Computed properties of PtCu5 (Cmmm)

The starting structure is that of Cu (Fm-3m), with 1/6 of the Cu replaced by Pt in one ordered arrangement.

Method
r2SCAN: meta-GGA DFT (VASP), gave the structure
PBEsol: plane-wave DFT (Quantum ESPRESSO), relaxed for itself
MACE-MPA-0: machine-learned potential, relaxed for itself

Computing times, on virtual CPUs of a shared Intel Xeon server
Method | k-points | One run
r2SCAN (VASP) | 11×11×10 | not given
r2SCAN (GPAW) | 11×11×10 | 4 min on 8 CPUs
PBEsol (Quantum ESPRESSO) | 11×11×10 | not given
MACE-MPA-0 | n/a | under 1 s on 1 CPU
One run is the wall time to compute the 6-atom cell from scratch, at fixed geometry with those k-points, plus any analysis of its bands, orbitals and charges, which differs between methods.

The density of states is a broadened average over interpolated bands, and can be 20% or more from the value at the Fermi level itself.

Properties
Property | r2SCAN | PBEsol | MACE-MPA-0
Formation energy (eV/atom) | −0.106 | −0.087 | −0.089
Volume per atom (Å³) | 12.20 | 11.95 | 12.70
Bulk modulus (GPa) | n/a | n/a | 147
Density of states at E_F (states/eV per atom) | 0.29 | 0.32 | n/a

It has no band gap in r2SCAN.

Stability
At 0 K, MACE-MPA-0 finds no imaginary vibration in a supercell of 48 atoms.

Structure
The crystal is orthorhombic (Cmmm). Its primitive cell in extended XYZ format, in Å:
6
Lattice="1.8459 -5.3958 0 1.8459 5.3958 0 0 0 3.6745" pbc="T T T"
Cu 1.846 0 1.837
Cu 1.846 1.841 0
Cu 1.846 -3.56 1.837
Cu 1.846 -1.841 0
Cu 1.846 3.56 1.837
Pt 0 0 0